Relaxed structures: BaSrTiRuO6

Biaxial strain was applied to BaSrTiRuO6 in the (110) plane. Positive strain is tensile. The atoms and the rest of the lattice relaxed, so that the only stress is the imposed one.

BaSrTiRuO6 (P4mm), -0.75% biaxial strain in the (110) plane, spin-polarized, relaxed in PBE (VASP):
{"group": "Cmm2", "cell": {"a": 5.575, "b": 5.646, "c": 7.984}, "sites": [["Ba", "2a", 0, 0, 0.7526], ["O", "2b", 0, 0.5, 0.2464], ["O", "2b", 0, 0.5, 0.7543], ["O", "4c", 0.25, 0.25, 0.008], ["O", "4c", 0.25, 0.25, 0.4901], ["Ru", "2b", 0, 0.5, 0.4977], ["Sr", "2a", 0, 0, 0.2455], ["Ti", "2b", 0, 0.5, 0.0074]]}

BaSrTiRuO6 (P4mm), -1.5% biaxial strain in the (110) plane, spin-polarized, relaxed in PBE (VASP):
{"group": "Cmm2", "cell": {"a": 5.533, "b": 5.676, "c": 7.923}, "sites": [["Ba", "2a", 0, 0, 0.7524], ["O", "2b", 0, 0.5, 0.2466], ["O", "2b", 0, 0.5, 0.7546], ["O", "4c", 0.25, 0.25, 0.008], ["O", "4c", 0.25, 0.25, 0.4902], ["Ru", "2b", 0, 0.5, 0.4977], ["Sr", "2a", 0, 0, 0.2455], ["Ti", "2b", 0, 0.5, 0.0068]]}

BaSrTiRuO6 (P4mm), -2.25% biaxial strain in the (110) plane, spin-polarized, relaxed in PBE (VASP):
{"group": "Cmm2", "cell": {"a": 5.491, "b": 5.706, "c": 7.863}, "sites": [["Ba", "2a", 0, 0, 0.7523], ["O", "2b", 0, 0.5, 0.2467], ["O", "2b", 0, 0.5, 0.7547], ["O", "4c", 0.25, 0.25, 0.0081], ["O", "4c", 0.25, 0.25, 0.4902], ["Ru", "2b", 0, 0.5, 0.4977], ["Sr", "2a", 0, 0, 0.2455], ["Ti", "2b", 0, 0.5, 0.0064]]}

BaSrTiRuO6 (P4mm), -2.25% biaxial strain in the (110) plane, other dimensions held, spin-polarized, relaxed in PBE (VASP):
{"group": "Cmm2", "cell": {"a": 5.491, "b": 5.617, "c": 7.863}, "sites": [["Ba", "2a", 0, 0, 0.7523], ["O", "2b", 0, 0.5, 0.2468], ["O", "2b", 0, 0.5, 0.7548], ["O", "4c", 0.25, 0.25, 0.008], ["O", "4c", 0.25, 0.25, 0.4902], ["Ru", "2b", 0, 0.5, 0.4978], ["Sr", "2a", 0, 0, 0.2455], ["Ti", "2b", 0, 0.5, 0.0064]]}
